Crystal record: TiV3Pb2Ge2 (P3m1)

This crystal was modelled from TiV3In2C2 (P3m1) by replacing C by Ge, then replacing In by Pb.

Structure relaxed by r2SCAN in our DFT code. Relaxed separately: PBEsol (VASP), the machine-learned potential PET-OMat-S and LDA (our DFT code).

Computing times, on virtual CPUs of a shared AMD EPYC server
Method | k-points | One run
r2SCAN (our DFT code) | 14×14×3 | 2.3 min on 2 CPUs
r2SCAN (VASP) | 14×14×3 | not given
PBEsol (VASP) | 14×14×3 | not given
LDA (our DFT code) | 14×14×3 | 75 s on 1 CPU
r2SCAN+rVV10 (our DFT code) | 14×14×3 | 1.7 min on 2 CPUs
PET-OMat-S | n/a | under 1 s on 1 CPU
PBEsol+DMFT (w2dynamics) | 10×10×2 | not given
One run is the wall time to compute the 8-atom cell from scratch, at fixed geometry with those k-points, plus any analysis of its bands, orbitals and charges, which differs between methods. DMFT's k-points and times are for primitive cells, which can have fewer atoms, and one run covers its bands and all the iterations of its loop.

A machine-learned potential finds that this structure, once disturbed, distorts and gains at least 115 meV per atom. r2SCAN tends to overstate a metal's moments. The density of states is a broadened average over interpolated bands, and can be 20% or more from the value at the Fermi level itself. The spins were started parallel, and another order may lie lower.

The crystal is trigonal (P3m1). Its primitive cell in extended XYZ format, in Å:
8
Lattice="3.5983 0 0 -1.7992 3.1162 0 0 0 13.6228" pbc="T T T"
Ge 1.799 1.039 5.791
Ge 1.799 1.039 12.448
Ti 0 0 0.289
V 0 0 4.41
V 0 2.077 7.148
V 0 2.077 11.113
Pb 0 0 9.119
Pb 0 2.077 2.392

Property | Method and value
Formation energy (eV/atom) | r2SCAN gives 0.069, PBEsol gives 0.090, PET-OMat-S gives 0.144, LDA gives 0.068
Spin moment per atom (μB) | r2SCAN gives 0.50, PBEsol gives 0.03, LDA gives 0.00
Volume per atom (Å³) | r2SCAN gives 19.09, PBEsol gives 17.98, PET-OMat-S gives 18.90, LDA gives 17.44
Bulk modulus (GPa) | PET-OMat-S gives 86
Density of states at E_F (states/eV per atom) | r2SCAN gives 0.75, PBEsol gives 0.71, LDA gives 0.69

It has no band gap in r2SCAN, and the states at the Fermi level are mainly V d. The hybrid HSE06 in our DFT code has no result, as its electronic state failed the program's own checks. Dynamical mean-field theory (PBEsol+DMFT in w2dynamics; U = 3.7 eV and J = 0.57 eV on Ti d; U = 4.9 eV and J = 0.64 eV on V d) describes the paramagnet at 600 K. Such results depend on U and J. The paramagnet is a Fermi liquid. It has a mass enhancement of 1.6 and unscreened d moments of up to 0.8 μB.

At 0 K, PET-OMat-S finds it unstable, with imaginary vibration in a supercell of 32 atoms (down to 43i cm⁻¹). In r2SCAN it is unstable against its elements.